Relaxed structures from a DFT study of interstitial Mo in GaAs (F-43m)

They can include metastable forms and reference structures, such as a clean host or a free molecule. Learned potentials proposed many of the starting structures, and made any amorphous part.

A periodic cell (As27Ga27Mo, charge +3, net moment 3 μB), relaxed in DD-RSH-CAM:
55
Lattice="-8.502 0 8.502 0 8.502 8.502 -8.502 8.502 0" pbc="T T T"
Ga -0.009 2.789 2.799
Ga -2.852 5.642 2.833
Ga -5.709 8.482 2.795
As -4.262 4.239 4.242
As -7.085 7.058 4.244
As -9.94 9.916 4.246
Ga -2.855 2.829 5.649
Ga -8.514 8.486 5.595
Ga -5.672 5.642 5.651
Ga -0.015 5.683 5.691
Ga -2.816 8.483 5.688
Ga -11.215 5.805 5.793
Ga -5.821 11.19 5.797
As -7.084 4.23 7.064
As -4.262 7.057 7.065
As -12.76 9.916 7.065
As -9.939 12.733 7.067
As -9.839 7.148 7.168
As -7.171 9.817 7.155
Ga -5.705 2.789 8.493
Ga -8.513 5.57 8.493
Ga -2.814 5.682 8.489
Ga -11.413 8.486 8.493
Ga -5.61 8.486 8.493
Ga -2.819 11.292 8.493
Ga -8.513 11.373 8.493
Ga -5.711 14.186 8.498
Ga -8.513 16.983 8.494
As -7.186 7.151 9.819
As -9.852 9.817 9.834
As -9.941 4.23 9.924
As -12.762 7.057 9.922
As -15.607 9.892 9.901
As -4.264 9.917 9.922
As -12.753 12.729 9.941
As -7.087 12.733 9.919
As -9.923 15.58 9.902
Ga -5.813 5.801 11.192
Ga -11.209 11.19 11.186
Ga -2.815 8.493 11.298
Ga -5.671 11.331 11.337
Ga -8.509 14.186 11.295
Ga -8.512 8.486 11.395
As -9.94 7.057 12.744
As -12.763 9.931 12.745
As -7.086 9.917 12.743
Mo -12.761 12.73 12.747
As -9.962 12.732 12.735
As -12.762 15.548 12.746
As -15.566 12.73 12.755
Ga -5.709 8.493 14.191
Ga -8.516 11.292 14.187
As -12.772 12.731 15.548
As -9.92 9.891 15.589
As -15.605 15.58 15.586

A periodic cell (As27Ga27Mo, charge +2, net moment 2 μB), relaxed in DD-RSH-CAM:
55
Lattice="-8.502 0 8.502 0 8.502 8.502 -8.502 8.502 0" pbc="T T T"
Ga -2.851 5.646 2.826
Ga -5.694 8.499 2.812
Ga -8.512 11.296 2.807
As -4.262 4.24 4.242
As -7.089 7.061 4.238
As -9.932 9.917 4.251
Ga -8.518 8.476 5.613
Ga -2.85 2.832 5.654
Ga -5.678 5.646 5.654
Ga -0.014 5.676 5.684
Ga -11.26 5.824 5.744
Ga -2.834 8.501 5.668
Ga -5.84 11.2 5.777
As -7.09 4.222 7.061
As -4.257 7.059 7.063
As -12.757 9.918 7.073
As -9.932 12.735 7.075
As -9.849 7.112 7.159
As -7.156 9.804 7.161
Ga -8.499 5.576 8.507
Ga -2.821 5.675 8.493
Ga -11.397 8.476 8.488
Ga -5.617 8.462 8.514
Ga -0.013 8.486 8.492
Ga -14.199 11.297 8.496
Ga -2.837 11.306 8.472
Ga -8.509 11.354 8.495
Ga -5.698 14.175 8.479
As -9.844 9.802 9.846
As -9.944 4.222 9.917
As -12.769 7.061 9.918
As -7.133 7.091 9.87
As -15.606 9.895 9.903
As -4.263 9.924 9.914
As -12.732 12.71 9.917
As -7.093 12.744 9.914
As -9.926 15.584 9.903
Ga -11.222 11.196 11.17
Ga -5.737 5.761 11.276
Ga -2.813 8.513 11.298
Ga -5.676 11.335 11.33
Ga -8.527 14.175 11.309
Ga -8.491 8.461 11.386
As -9.943 7.06 12.748
As -7.094 9.924 12.742
As -12.763 9.959 12.743
As -9.984 12.723 12.726
Mo -12.768 12.751 12.74
As -15.598 12.713 12.774
As -12.749 15.622 12.758
Ga -5.71 8.513 14.191
Ga -8.536 11.306 14.168
As -12.782 12.723 15.524
As -9.926 9.895 15.583
As -15.605 15.584 15.582

A periodic cell (As27Ga27Mo, charge +1, net moment 1 μB), relaxed in DD-RSH-CAM:
55
Lattice="-8.502 0 8.502 0 8.502 8.502 -8.502 8.502 0" pbc="T T T"
Ga -2.85 5.655 2.829
Ga -8.501 11.319 2.828
As -4.262 4.238 4.242
As -7.084 7.064 4.224
As -9.929 9.914 4.245
Ga -8.534 8.451 5.612
Ga -2.846 2.826 5.658
Ga -11.297 5.734 5.706
Ga -5.675 5.656 5.655
Ga -8.508 14.166 5.692
Ga -5.83 11.241 5.807
As -7.083 4.226 7.065
As -9.897 7.066 7.112
As -4.241 7.064 7.065
As -7.157 9.782 7.141
As -12.762 9.915 7.075
As -9.923 12.727 7.082
Ga -8.511 5.59 8.495
Ga -11.397 8.452 8.473
Ga -5.626 8.453 8.514
Ga -14.179 11.32 8.505
Ga -8.514 11.314 8.493
Ga -2.847 11.324 8.48
Ga -11.312 14.166 8.499
Ga -5.716 14.168 8.487
As -9.867 9.783 9.849
As -9.941 4.226 9.924
As -12.784 7.064 9.923
As -7.125 7.069 9.879
As -15.6 9.918 9.909
As -4.26 9.916 9.913
As -12.713 12.719 9.914
As -7.102 12.729 9.904
As -9.919 15.597 9.9
Ga -11.196 11.243 11.18
Ga -5.728 5.728 11.28
Ga -14.182 8.527 11.328
Ga -2.823 8.503 11.308
Ga -5.679 11.328 11.327
Ga -8.518 14.169 11.292
Ga -8.491 8.452 11.378
As -7.095 9.916 12.745
As -12.765 9.997 12.744
As -9.933 12.724 12.694
Mo -12.764 12.772 12.744
As -12.764 15.625 12.744
As -9.941 7.064 12.763
As -15.594 12.721 12.792
Ga -11.348 8.527 14.158
Ga -5.7 8.503 14.182
Ga -8.525 11.322 14.159
As -9.93 9.92 15.578
As -12.817 12.723 15.573
As -15.61 15.596 15.588
Ga -8.515 8.513 16.993

A periodic cell (As27Ga27Mo), relaxed in DD-RSH-CAM:
55
Lattice="-8.502 0 8.502 0 8.502 8.502 -8.502 8.502 0" pbc="T T T"
Ga -5.67 2.834 2.835
Ga -2.833 5.666 2.835
As -7.078 7.072 4.23
As -9.921 9.924 4.245
As -4.25 4.251 4.253
Ga -8.504 8.485 5.633
Ga -11.283 5.738 5.728
Ga -5.67 5.666 5.67
Ga -11.335 11.336 5.671
Ga -5.744 11.262 5.745
Ga -8.483 14.168 5.686
As -7.077 4.225 7.079
As -9.881 7.105 7.125
As -4.227 7.072 7.079
As -12.76 9.923 7.085
As -7.125 9.856 7.131
As -9.918 12.76 7.087
Ga -8.505 0.018 8.5
Ga -8.5 5.616 8.507
Ga -11.373 8.485 8.504
Ga -5.626 8.486 8.508
Ga -14.158 11.334 8.524
Ga -8.501 11.354 8.505
Ga -11.319 14.17 8.521
Ga -5.686 14.172 8.488
As -9.926 4.223 9.932
As -12.777 7.073 9.93
As -7.115 7.105 9.889
As -15.588 9.926 9.921
As -9.873 9.855 9.882
As -4.239 9.924 9.928
As -12.73 12.757 9.918
As -7.085 12.762 9.924
As -9.913 15.604 9.914
Ga -5.717 5.736 11.286
Ga -14.175 8.521 11.335
Ga -11.263 11.262 11.258
Ga -8.523 14.172 11.322
Ga -11.332 16.994 11.338
Ga -8.497 8.484 11.379
Ga -16.98 11.336 11.353
As -9.925 12.762 12.729
As -9.926 7.072 12.78
As -12.756 9.918 12.751
As -7.081 9.924 12.767
As -15.583 12.76 12.778
Mo -12.756 12.783 12.752
As -12.752 15.605 12.758
Ga -11.337 8.521 14.171
Ga -8.527 11.34 14.156
Ga -14.172 16.995 14.177
As -9.923 9.929 15.585
As -12.779 12.762 15.591
As -15.594 15.603 15.595
Ga -11.35 11.338 16.985

A periodic cell (As27Ga27Mo, charge +4, net moment 2 μB), relaxed in DD-RSH-CAM:
55
Lattice="-8.502 0 8.502 0 8.502 8.502 -8.502 8.502 0" pbc="T T T"
Ga -0.112 0.124 0.109
Ga -2.744 2.767 0.076
Ga -5.658 5.664 0.182
Ga -2.705 0.124 2.7
Ga -0.08 2.757 2.723
Ga -5.647 2.835 2.858
Ga -2.845 5.639 2.857
Ga -8.46 5.651 2.864
Ga -5.662 8.459 2.861
As -4.246 4.236 4.254
As -7.058 7.054 4.259
As -9.888 9.906 4.297
Ga -2.842 2.839 5.65
Ga -5.66 0.14 5.657
Ga -8.468 2.838 5.669
Ga -5.655 5.64 5.661
Ga -11.159 5.671 5.655
Ga -0.154 5.673 5.661
Ga -8.457 8.458 5.655
Ga -2.853 8.461 5.666
Ga -5.658 11.184 5.658
As -7.064 4.236 7.066
As -9.883 7.101 7.112
As -4.251 7.056 7.062
As -12.706 9.906 7.103
As -7.091 9.889 7.097
As -9.919 12.708 7.101
Ga -5.663 2.834 8.459
Ga -8.463 5.64 8.461
Ga -2.85 5.652 8.457
Ga -11.308 8.495 8.514
Ga -5.646 8.461 8.459
Ga -8.487 11.316 8.5
As -9.909 4.296 9.906
As -12.701 7.102 9.948
As -7.112 7.106 9.873
As -15.515 9.905 9.922
As -9.909 9.926 9.909
As -4.295 9.913 9.895
As -12.717 12.704 9.879
As -7.097 12.704 9.943
As -9.904 15.499 9.911
Ga -5.652 5.67 11.135
Ga -8.508 8.5 11.304
Ga -11.327 11.317 11.323
As -9.93 7.105 12.708
As -12.722 9.889 12.725
As -7.107 9.91 12.714
As -15.578 12.707 12.726
As -9.891 12.707 12.722
As -12.705 15.543 12.71
Mo -14.164 14.172 14.148
As -9.925 9.912 15.525
As -12.737 12.72 15.599
As -15.589 15.536 15.626

A periodic cell (As27Ga27Mo, charge -2, net moment 2 μB), relaxed in DD-RSH-CAM:
55
Lattice="-8.502 0 8.502 0 8.502 8.502 -8.502 8.502 0" pbc="T T T"
Ga -2.881 0.062 2.858
Ga -5.681 2.83 2.873
As -7.103 7.088 4.223
As -4.23 4.256 4.259
As -9.905 9.966 4.253
Ga -5.688 5.659 5.646
Ga -8.494 8.522 5.657
Ga -11.288 11.374 5.699
Ga -8.328 14.329 6.082
As -9.907 7.058 7.029
As -12.693 9.89 7.005
As -7.071 9.981 7.032
As -7.087 4.218 7.066
As -4.285 7.098 7.069
As -9.915 12.793 7.131
As -15.225 7.778 7.698
Ga -14.241 11.156 8.409
Ga -11.402 2.947 8.51
Ga -2.91 5.631 8.488
Ga -8.507 5.652 8.48
Ga -11.393 8.401 8.464
Ga -5.701 8.536 8.471
Ga -8.538 11.302 8.51
Ga -5.913 14.107 8.52
Ga -0.257 8.528 8.569
As -12.762 12.582 9.762
As -12.775 6.955 9.895
As -7.066 7.066 9.884
As -9.915 9.785 9.889
As -4.283 9.959 9.902
As -9.918 4.288 9.956
As -15.702 9.933 9.95
As -7.157 12.688 9.993
As -10.065 15.539 9.978
Ga -14.104 14.045 11.149
Ga -14.198 8.447 11.22
Ga -11.328 11.251 11.26
Ga -8.533 14.164 11.327
Ga -11.288 5.74 11.407
Ga -8.479 8.433 11.381
Ga -16.959 11.424 11.4
As -12.66 15.422 12.584
As -12.762 9.835 12.657
As -9.848 12.627 12.669
As -15.495 12.859 12.726
As -7.047 9.871 12.762
As -9.809 7.034 12.902
Ga -11.34 8.494 14.133
Ga -14.121 11.329 14.052
Ga -11.197 14.077 14.052
Ga -14.073 16.967 14.092
Ga -8.485 11.26 14.178
Mo -14.38 14.498 14.524
As -12.689 12.771 15.42
As -10.039 9.988 15.599

A periodic cell (As27Ga27Mo, charge -4), relaxed in DD-RSH-CAM:
55
Lattice="-8.502 0 8.502 0 8.502 8.502 -8.502 8.502 0" pbc="T T T"
Ga -2.702 0.155 2.741
As -7.087 7.103 4.225
As -9.822 10.003 4.238
As -4.227 4.231 4.279
Ga -5.689 5.656 5.659
Ga -8.534 8.489 5.699
Ga -11.335 11.263 5.692
Ga -8.401 14.29 6.354
As -12.754 9.746 6.986
As -7.14 10.051 6.973
As -7.076 4.197 7.085
As -9.892 6.986 7.088
As -4.316 7.135 7.083
As -10.029 12.693 7.223
Ga -0.2 8.532 8.42
Ga -5.725 8.666 8.393
Ga -14.211 11.122 8.416
Ga -5.66 13.844 8.434
Ga -2.965 5.647 8.525
Ga -11.372 8.364 8.503
Ga -11.363 3.146 8.578
Ga -8.463 5.615 8.587
Ga -8.57 11.231 8.575
As -7.014 7.183 9.835
As -12.765 12.571 9.83
As -12.723 6.868 9.917
As -15.664 9.853 9.914
As -4.228 10.008 9.856
As -9.966 15.547 9.883
As -9.926 9.73 9.994
As -7.111 12.65 9.976
As -9.739 4.171 10.125
Ga -5.469 5.71 11.149
Ga -14.11 8.446 11.223
Ga -11.336 11.237 11.342
Ga -8.479 14.164 11.301
Ga -5.663 11.269 11.396
Ga -11.179 5.688 11.458
Ga -8.458 8.351 11.468
Ga -16.539 11.441 11.66
As -7.444 5.37 12.438
As -12.5 15.611 12.533
As -12.919 10.009 12.729
As -9.857 12.695 12.681
As -7.021 9.814 12.829
As -9.861 7.076 13.051
Ga -14.768 11.607 13.642
Ga -14.099 16.695 14.043
Ga -11.457 8.608 14.126
Ga -11.284 14.123 14.08
Ga -8.502 11.261 14.174
Mo -14.46 14.091 14.398
As -12.693 12.492 15.193
As -10.081 10.049 15.61
As -15.265 15.942 16.099

A periodic cell (As27Ga27Mo, charge -3, net moment 3 μB), relaxed in DD-RSH-CAM:
55
Lattice="-8.502 0 8.502 0 8.502 8.502 -8.502 8.502 0" pbc="T T T"
Ga -2.853 0.083 2.799
Ga -5.657 2.847 2.842
Ga -8.481 5.711 2.865
Ga -7.979 10.993 3.345
As -4.239 4.276 4.265
As -7.075 7.166 4.268
As -9.96 9.899 4.305
Ga -6.253 11.231 5.102
Ga -8.496 2.838 5.692
Ga -5.672 5.702 5.671
Ga -14.147 8.514 5.701
Ga -11.354 11.33 5.696
Ga -11.325 5.694 5.771
Ga -8.534 8.517 5.759
Ga -8.518 14.02 5.834
As -7.072 4.272 7.105
As -4.257 7.142 7.083
As -12.712 9.903 7.133
As -7.105 9.983 7.08
As -9.864 7.055 7.176
As -9.975 12.698 7.213
Ga -8.538 0.073 8.481
Ga -11.369 3.009 8.472
Ga -14.075 5.702 8.52
Ga -2.847 5.715 8.51
Ga -5.72 8.563 8.459
Ga -14.148 11.33 8.501
Ga -8.519 5.594 8.633
Ga -11.283 8.483 8.569
Ga -8.477 11.299 8.583
As -6.98 7.076 9.896
As -15.532 9.878 9.879
As -4.264 9.981 9.857
As -12.641 12.7 9.892
As -7.061 12.806 9.935
As -9.916 15.626 9.927
As -9.815 4.054 10.019
As -12.664 7.046 9.991
As -9.831 9.851 10.026
Ga -11.199 5.59 11.326
Ga -14.076 8.517 11.319
Ga -14.016 14.113 11.268
Ga -8.43 8.351 11.422
Ga -11.27 11.295 11.388
As -7.795 4.935 11.99
As -7.069 9.918 12.772
As -12.761 9.975 12.767
As -9.905 12.799 12.791
As -12.681 15.647 12.779
As -9.906 7.028 12.883
Mo -14.528 13.753 13.799
Ga -11.359 8.531 14.116
As -12.865 12.756 15.485
As -9.987 9.973 15.581
As -15.56 15.644 15.656

A periodic cell (As27Ga27Mo, charge -1, net moment 1 μB), relaxed in DD-RSH-CAM:
55
Lattice="-8.502 0 8.502 0 8.502 8.502 -8.502 8.502 0" pbc="T T T"
Ga -11.337 8.507 2.843
Ga -5.65 8.498 2.857
As -7.091 7.07 4.233
As -9.914 9.929 4.247
As -4.252 4.257 4.252
Ga -8.501 8.483 5.639
Ga -11.296 5.746 5.716
Ga -5.675 5.667 5.677
Ga -14.164 8.506 5.67
Ga -11.334 11.335 5.67
Ga -5.731 11.258 5.741
As -7.077 4.215 7.082
As -9.887 7.106 7.12
As -4.227 7.074 7.086
As -12.757 9.929 7.089
As -7.117 9.866 7.123
As -9.918 12.763 7.086
Ga -8.504 0.018 8.502
Ga -8.5 5.616 8.507
Ga -11.369 8.481 8.506
Ga -5.632 8.486 8.505
Ga -14.153 11.326 8.542
Ga -8.502 11.349 8.504
Ga -11.324 14.165 8.528
As -9.921 4.214 9.932
As -12.774 7.07 9.92
As -7.111 7.106 9.892
As -15.575 9.906 9.932
As -9.883 9.865 9.887
As -4.242 9.93 9.921
As -12.736 12.761 9.925
As -7.09 12.766 9.922
As -9.921 15.614 9.917
Ga -11.327 5.667 11.333
Ga -5.705 5.741 11.296
Ga -11.27 11.257 11.268
Ga -5.673 11.337 11.336
Ga -8.533 14.169 11.327
Ga -8.498 8.486 11.373
Ga -16.961 11.327 11.357
As -12.763 9.937 12.744
As -9.932 12.764 12.735
As -9.916 7.073 12.779
As -7.088 9.93 12.766
As -15.576 12.761 12.772
Mo -12.756 12.768 12.753
As -12.753 15.617 12.756
Ga -11.36 8.513 14.144
Ga -8.542 11.337 14.157
Ga -16.974 14.165 14.185
As -9.936 9.912 15.575
As -12.773 12.768 15.584
As -15.589 15.613 15.591
Ga -11.351 11.337 16.972
Ga -14.183 14.168 16.984
